Crystal record: Ba3Ga2WO9 (P-3m1)

This crystal was modelled from Ba3In2WO9 (P-3m1) by replacing In by Ga.

The geometry is from r2SCAN (our DFT code, 500 eV cutoff) under symmetry constraints. Single-point runs followed with the hybrid HSE06 (our DFT code).

Computing times, on virtual CPUs of a shared AMD EPYC server
Method | k-points | One run
r2SCAN (our DFT code) | 5×5×4 | 42 s on 1 CPU
r2SCAN+D3(BJ) (our DFT code) | 5×5×4 | 20 s on 1 CPU
HSE06 (our DFT code) | 3×3×2 | 47 s on 1 CPU
HISS+SOC (our DFT code) | 3×3×2 | 3.3 min on 2 CPUs
HSE06+BSE (VASP) | 5×5×4 | not given
One run is the wall time to compute the 15-atom cell from scratch, at fixed geometry with those k-points, plus any analysis of its bands, orbitals and charges, which differs between methods. The time of a method with +BSE in its name includes its semilocal bands and screening, but not the run whose gap it borrows.

Spin-orbit coupling is left out of the properties listed below, though the crystal holds W. For the thermal conductivity, force constants were fitted to randomly displaced supercells, with k-meshes of their own, for the phonons' Boltzmann equation with three-phonon, four-phonon and isotope scattering. The crystal is perfect, ordered and at its 0 K volume, and conduction and scattering by electrons are left out. With r2SCAN or PBEsol, half of about 90 measured crystals came within a fifth and nine in ten within a factor of 2, not counting the softest and most anharmonic, for which no value is given. Heat that tunnels between modes is added, by Wigner's formula. Where vibrations are sensitive to thermal motion, as here, PBEsol has typically come out a sixth too low. A learned potential lacks long-range dipole forces, and is typically 10 to 25% from DFT.

The crystal is trigonal (P-3m1). Its primitive cell in POSCAR format:
Ba3Ga2WO9
1.0
5.6694 0 0
-2.8347 4.9099 0
0 0 6.9633
O Ga Ba W
9 2 3 1
Direct
0.5 0 0
0 0.5 0
0.5 0.5 0
0.1614 0.8386 0.6592
0.8386 0.1614 0.3408
0.1614 0.3228 0.6592
0.8386 0.6772 0.3408
0.6772 0.8386 0.6592
0.3228 0.1614 0.3408
0.3333 0.6667 0.8525
0.6667 0.3333 0.1475
0 0 0
0.3333 0.6667 0.3237
0.6667 0.3333 0.6763
0 0 0.5

Property | r2SCAN | HSE06
Band gap (eV) | 2.98 | 4.03
Formation energy (eV/atom) | −2.672 | n/a
Volume per atom (Å³) | 12.92 | n/a
Mean lattice thermal conductivity at 300 K (W/(m K)) | 2.97 | n/a

In r2SCAN the valence edge is mainly O p; the conduction edge is mainly W d and O p. PBEsol in our DFT code disagrees on the mean lattice thermal conductivity at 300 K, giving 3.74 W/(m K). Excitons were added by the Bethe-Salpeter equation (HSE06+BSE, in VASP), on r2SCAN bands moved rigidly to the gap of HSE06. In tests, such excitons' binding energies lay 10 to 90% above those of published calculations. The ions are held still. In a polar crystal their screening weakens the real binding, at times severalfold if it is well under 1 eV. The equation's k-mesh and limited bands can put its refractive index 5% off, or 10% near the absorption edge. HSE06's gap is often 1 to 3 eV too narrow in a wide-gap crystal, and about 1 eV in a thin film, which puts the excitons too low by as much, and an index up to 15% too high. In HSE06+BSE, the lowest direct exciton's binding energy is 0.70 eV and the mean refractive index at 589 nm is 2.20. The binding energy counts from the smallest direct gap, and that exciton is dark or weak.

At 0 K, r2SCAN finds no imaginary vibration at the zone centre.